Relaxed structures: NiFe

In NiFe, one Ni atom in 16 was replaced by Mn, Pd or Au. All runs used one cell of 32 atoms, in which the atoms and the lattice relaxed.

Mn substituting for Ni in NiFe (P4/mmm), 1 in 16, spin-polarized, relaxed in r2SCAN:
{"group": "I4/mmm", "cell": {"a": 10.062, "c": 7.133}, "sites": [["Fe", "16k", 0.124, 0.376, 0.25], ["Fe", "16m", 0.1275, 0.1275, 0.2593], ["Mn", "2a", 0, 0, 0], ["Ni", "2b", 0, 0, 0.5], ["Ni", "4c", 0, 0.5, 0], ["Ni", "8h", 0.2471, 0.2471, 0], ["Ni", "8i", 0, 0.2502, 0], ["Ni", "8j", 0, 0.2522, 0.5]]}

Mn substituting for Ni in NiFe (P4/mmm), 1 in 16, spin-polarized, relaxed in PBEsol (doubtful):
{"group": "I4/mmm", "cell": {"a": 9.862, "c": 7.077}, "sites": [["Fe", "16k", 0.1251, 0.3749, 0.25], ["Fe", "16m", 0.1251, 0.1251, 0.2507], ["Mn", "2a", 0, 0, 0], ["Ni", "2b", 0, 0, 0.5], ["Ni", "4c", 0, 0.5, 0], ["Ni", "8h", 0.2497, 0.2497, 0], ["Ni", "8i", 0, 0.25, 0], ["Ni", "8j", 0, 0.25, 0.5]]}

Pd substituting for Ni in NiFe (P4/mmm), 1 in 16, spin-polarized, relaxed in r2SCAN:
{"group": "I4/mmm", "cell": {"a": 10.102, "c": 7.102}, "sites": [["Fe", "16k", 0.1243, 0.3757, 0.25], ["Fe", "16m", 0.1277, 0.1277, 0.2564], ["Ni", "2b", 0, 0, 0.5], ["Ni", "4c", 0, 0.5, 0], ["Ni", "8h", 0.2487, 0.2487, 0], ["Ni", "8i", 0, 0.2532, 0], ["Ni", "8j", 0, 0.2515, 0.5], ["Pd", "2a", 0, 0, 0]]}

Pd substituting for Ni in NiFe (P4/mmm), 1 in 16, spin-polarized, relaxed in PBEsol:
{"group": "I4/mmm", "cell": {"a": 9.926, "c": 7.1}, "sites": [["Fe", "16k", 0.1244, 0.3756, 0.25], ["Fe", "16m", 0.1274, 0.1274, 0.2558], ["Ni", "2b", 0, 0, 0.5], ["Ni", "4c", 0, 0.5, 0], ["Ni", "8h", 0.2489, 0.2489, 0], ["Ni", "8i", 0, 0.2537, 0], ["Ni", "8j", 0, 0.2514, 0.5], ["Pd", "2a", 0, 0, 0]]}

Au substituting for Ni in NiFe (P4/mmm), 1 in 16, spin-polarized, relaxed in r2SCAN:
{"group": "I4/mmm", "cell": {"a": 10.103, "c": 7.146}, "sites": [["Au", "2a", 0, 0, 0], ["Fe", "16k", 0.1241, 0.3759, 0.25], ["Fe", "16m", 0.1286, 0.1286, 0.2596], ["Ni", "2b", 0, 0, 0.5], ["Ni", "4c", 0, 0.5, 0], ["Ni", "8h", 0.2483, 0.2483, 0], ["Ni", "8i", 0, 0.254, 0], ["Ni", "8j", 0, 0.2523, 0.5]]}

Au substituting for Ni in NiFe (P4/mmm), 1 in 16, spin-polarized, relaxed in PBEsol:
{"group": "I4/mmm", "cell": {"a": 9.942, "c": 7.127}, "sites": [["Au", "2a", 0, 0, 0], ["Fe", "16k", 0.1243, 0.3757, 0.25], ["Fe", "16m", 0.1284, 0.1284, 0.2587], ["Ni", "2b", 0, 0, 0.5], ["Ni", "4c", 0, 0.5, 0], ["Ni", "8h", 0.2485, 0.2485, 0], ["Ni", "8i", 0, 0.2546, 0], ["Ni", "8j", 0, 0.252, 0.5]]}
